Relaxed structures: Ba2RuNbO6

Biaxial strain was applied to Ba2RuNbO6 in the (110) plane. Positive strain is tensile. The atoms and the rest of the lattice relaxed, so that the only stress is the imposed one.

Ba2RuNbO6 (P4/mmm), spin-polarized, relaxed in PBEsol (Quantum ESPRESSO):
{"group": "P4/mmm", "cell": {"a": 4.05, "c": 8.01}, "sites": [["Ba", "2h", 0.5, 0.5, 0.2659], ["Nb", "1a", 0, 0, 0], ["O", "2e", 0, 0.5, 0.5], ["O", "2f", 0, 0.5, 0], ["O", "2g", 0, 0, 0.2447], ["Ru", "1b", 0, 0, 0.5]]}

Ba2RuNbO6 (P4/mmm), spin-polarized, relaxed in LDA (VASP):
{"group": "P4/mmm", "cell": {"a": 4.012, "c": 7.923}, "sites": [["Ba", "2h", 0.5, 0.5, 0.2669], ["Nb", "1a", 0, 0, 0], ["O", "2e", 0, 0.5, 0.5], ["O", "2f", 0, 0.5, 0], ["O", "2g", 0, 0, 0.2459], ["Ru", "1b", 0, 0, 0.5]]}

Ba2RuNbO6 (P4/mmm), spin-polarized, relaxed in MS2 (VASP):
{"group": "P4/mmm", "cell": {"a": 4.08, "c": 8.093}, "sites": [["Ba", "2h", 0.5, 0.5, 0.2689], ["Nb", "1a", 0, 0, 0], ["O", "2e", 0, 0.5, 0.5], ["O", "2f", 0, 0.5, 0], ["O", "2g", 0, 0, 0.2448], ["Ru", "1b", 0, 0, 0.5]]}

Ba2RuNbO6 (P4/mmm), spin-polarized, relaxed in vdW-DF2 (SIESTA):
{"group": "P4/mmm", "cell": {"a": 4.192, "c": 8.306}, "sites": [["Ba", "2h", 0.5, 0.5, 0.2659], ["Nb", "1a", 0, 0, 0], ["O", "2e", 0, 0.5, 0.5], ["O", "2f", 0, 0.5, 0], ["O", "2g", 0, 0, 0.2408], ["Ru", "1b", 0, 0, 0.5]]}

Ba2RuNbO6 (P4/mmm), -1.5% biaxial strain in the (110) plane, spin-polarized, relaxed in PBEsol (Quantum ESPRESSO):
{"group": "Cmmm", "cell": {"a": 5.642, "b": 5.792, "c": 7.89}, "sites": [["Ba", "4l", 0, 0.5, 0.2649], ["Nb", "2a", 0, 0, 0], ["O", "4e", 0.25, 0.25, 0], ["O", "4f", 0.25, 0.25, 0.5], ["O", "4k", 0, 0, 0.2456], ["Ru", "2d", 0, 0, 0.5]]}

Ba2RuNbO6 (P4/mmm), -1.5% biaxial strain in the (110) plane, spin-polarized, relaxed in LDA (VASP) (doubtful):
{"group": "Cmmm", "cell": {"a": 5.588, "b": 5.739, "c": 7.804}, "sites": [["Ba", "4l", 0, 0.5, 0.266], ["Nb", "2a", 0, 0, 0], ["O", "4e", 0.25, 0.25, 0], ["O", "4f", 0.25, 0.25, 0.5], ["O", "4k", 0, 0, 0.2468], ["Ru", "2d", 0, 0, 0.5]]}

Ba2RuNbO6 (P4/mmm), -1.5% biaxial strain in the (110) plane, spin-polarized, relaxed in vdW-DF2 (SIESTA):
{"group": "Cmmm", "cell": {"a": 5.841, "b": 5.988, "c": 8.18}, "sites": [["Ba", "4l", 0, 0.5, 0.2649], ["Nb", "2a", 0, 0, 0], ["O", "4e", 0.25, 0.25, 0], ["O", "4f", 0.25, 0.25, 0.5], ["O", "4k", 0, 0, 0.2421], ["Ru", "2d", 0, 0, 0.5]]}

Ba2RuNbO6 (P4/mmm), +1.5% biaxial strain in the (110) plane, spin-polarized, relaxed in PBEsol (Quantum ESPRESSO):
{"group": "Cmmm", "cell": {"a": 5.666, "b": 5.813, "c": 8.13}, "sites": [["Ba", "4l", 0, 0.5, 0.267], ["Nb", "2a", 0, 0, 0], ["O", "4e", 0.25, 0.25, 0], ["O", "4f", 0.25, 0.25, 0.5], ["O", "4k", 0, 0, 0.2436], ["Ru", "2d", 0, 0, 0.5]]}

Ba2RuNbO6 (P4/mmm), +1.5% biaxial strain in the (110) plane, spin-polarized, relaxed in LDA (VASP):
{"group": "Cmmm", "cell": {"a": 5.611, "b": 5.759, "c": 8.042}, "sites": [["Ba", "4l", 0, 0.5, 0.2678], ["Nb", "2a", 0, 0, 0], ["O", "4e", 0.25, 0.25, 0], ["O", "4f", 0.25, 0.25, 0.5], ["O", "4k", 0, 0, 0.245], ["Ru", "2d", 0, 0, 0.5]]}

Ba2RuNbO6 (P4/mmm), +1.5% biaxial strain in the (110) plane, spin-polarized, relaxed in vdW-DF2 (SIESTA):
{"group": "Cmmm", "cell": {"a": 5.874, "b": 6.018, "c": 8.429}, "sites": [["Ba", "4l", 0, 0.5, 0.2667], ["Nb", "2a", 0, 0, 0], ["O", "4e", 0.25, 0.25, 0], ["O", "4f", 0.25, 0.25, 0.5], ["O", "4k", 0, 0, 0.2393], ["Ru", "2d", 0, 0, 0.5]]}

Ba2RuNbO6 (P4/mmm), +3% biaxial strain in the (110) plane, spin-polarized, relaxed in PBEsol (Quantum ESPRESSO):
{"group": "Cmmm", "cell": {"a": 5.608, "b": 5.899, "c": 8.251}, "sites": [["Ba", "4l", 0, 0.5, 0.2682], ["Nb", "2a", 0, 0, 0], ["O", "4e", 0.25, 0.25, 0], ["O", "4f", 0.25, 0.25, 0.5], ["O", "4k", 0, 0, 0.2424], ["Ru", "2d", 0, 0, 0.5]]}

Ba2RuNbO6 (P4/mmm), +3% biaxial strain in the (110) plane, spin-polarized, relaxed in LDA (VASP):
{"group": "Cmmm", "cell": {"a": 5.551, "b": 5.844, "c": 8.161}, "sites": [["Ba", "4l", 0, 0.5, 0.2687], ["Nb", "2a", 0, 0, 0], ["O", "4e", 0.25, 0.25, 0], ["O", "4f", 0.25, 0.25, 0.5], ["O", "4k", 0, 0, 0.2439], ["Ru", "2d", 0, 0, 0.5]]}

Ba2RuNbO6 (P4/mmm), +3% biaxial strain in the (110) plane, spin-polarized, relaxed in MS2 (VASP):
{"group": "Cmmm", "cell": {"a": 5.649, "b": 5.943, "c": 8.336}, "sites": [["Ba", "4l", 0, 0.5, 0.2711], ["Nb", "2a", 0, 0, 0], ["O", "4e", 0.25, 0.25, 0], ["O", "4f", 0.25, 0.25, 0.5], ["O", "4k", 0, 0, 0.2424], ["Ru", "2d", 0, 0, 0.5]]}

Ba2RuNbO6 (P4/mmm), +3% biaxial strain in the (110) plane, spin-polarized, relaxed in vdW-DF2 (SIESTA):
{"group": "Cmmm", "cell": {"a": 5.822, "b": 6.107, "c": 8.554}, "sites": [["Ba", "4l", 0, 0.5, 0.2676], ["Nb", "2a", 0, 0, 0], ["O", "4e", 0.25, 0.25, 0], ["O", "4f", 0.25, 0.25, 0.5], ["O", "4k", 0, 0, 0.2375], ["Ru", "2d", 0, 0, 0.5]]}

Ba2RuNbO6 (P4/mmm), +3% biaxial strain in the (110) plane, other dimensions held, spin-polarized, relaxed in PBEsol (Quantum ESPRESSO):
{"group": "Cmmm", "cell": {"a": 5.727, "b": 5.899, "c": 8.251}, "sites": [["Ba", "4l", 0, 0.5, 0.2683], ["Nb", "2a", 0, 0, 0], ["O", "4e", 0.25, 0.25, 0], ["O", "4f", 0.25, 0.25, 0.5], ["O", "4k", 0, 0, 0.242], ["Ru", "2d", 0, 0, 0.5]]}

Ba2RuNbO6 (P4/mmm), +3% biaxial strain in the (110) plane, other dimensions held, spin-polarized, relaxed in LDA (VASP):
{"group": "Cmmm", "cell": {"a": 5.674, "b": 5.844, "c": 8.161}, "sites": [["Ba", "4l", 0, 0.5, 0.2685], ["Nb", "2a", 0, 0, 0], ["O", "4e", 0.25, 0.25, 0], ["O", "4f", 0.25, 0.25, 0.5], ["O", "4k", 0, 0, 0.2435], ["Ru", "2d", 0, 0, 0.5]]}

Ba2RuNbO6 (P4/mmm), +3% biaxial strain in the (110) plane, other dimensions held, spin-polarized, relaxed in vdW-DF2 (SIESTA):
{"group": "Cmmm", "cell": {"a": 5.93, "b": 6.107, "c": 8.554}, "sites": [["Ba", "4l", 0, 0.5, 0.2674], ["Nb", "2a", 0, 0, 0], ["O", "4e", 0.25, 0.25, 0], ["O", "4f", 0.25, 0.25, 0.5], ["O", "4k", 0, 0, 0.2371], ["Ru", "2d", 0, 0, 0.5]]}
